CuH4CoO4 (P-1)

This crystal was built from CuH4NiO4 (P-1; itself made from H2NiO2 by substitution) by replacing Ni by Co.

Method
Structure relaxed by rVV10 in our DFT code. Also run on that structure: the hybrid HSE06 (VASP) and r2SCAN+rVV10 (our DFT code).

Computing times, on virtual CPUs of a shared Intel Xeon (Granite Rapids) server
Method | k-points | One run
rVV10 (our DFT code) | 9×7×6 | 3.6 min on 2 CPUs
r2SCAN+rVV10 (our DFT code) | 9×7×6 | 3.8 min on 2 CPUs
HSE06 (VASP) | 4×3×3 | not given
One run is the wall time to compute the 10-atom cell from scratch, at fixed geometry with those k-points, plus any analysis of its bands, orbitals and charges, which differs between methods.

Bulk CuH4CoO4 was computed with parallel spins. At its relaxed geometry under rVV10, the lower of two antiparallel starts ends within 15 meV per magnetic atom, so the true order is left open. The geometry comes from the rVV10 functional, which tends to make lattice constants too large, by up to about 3%.

Properties
Property | Method and value
Band gap (eV) | rVV10 gives 0.14, HSE06 gives 3.52, r2SCAN+rVV10 gives 0.52
Formation energy (eV/atom) | rVV10 gives −0.875
Spin moment per atom (μB) | rVV10 gives 0.40, HSE06 gives 0.40, r2SCAN+rVV10 gives 0.40
Volume per atom (Å³) | rVV10 gives 8.29

The rVV10 gap is so narrow that the bands may be crossed or inverted.

Stability
At 0 K, rVV10 finds it unstable, with imaginary vibration at the zone centre (down to 93i cm⁻¹).

Structure
The crystal is triclinic (P-1). Its primitive cell in JSON:
{"lattice_angstrom": [[3.291, 0.2363, -0.1267], [0.0825, 4.6113, -0.0867], [-0.2736, -0.2976, 5.4839]], "species": ["H", "H", "H", "H", "O", "O", "O", "O", "Co", "Cu"], "fractional": [[0.139, 0.4462, 0.3346], [0.6101, 0.5749, 0.1745], [0.3899, 0.4251, 0.8255], [0.861, 0.5538, 0.6654], [0.0548, 0.2475, 0.3253], [0.5459, 0.7857, 0.1662], [0.4541, 0.2143, 0.8338], [0.9452, 0.7525, 0.6747], [0.0, 0.0, 0.0], [0.5, 0.0, 0.5]]}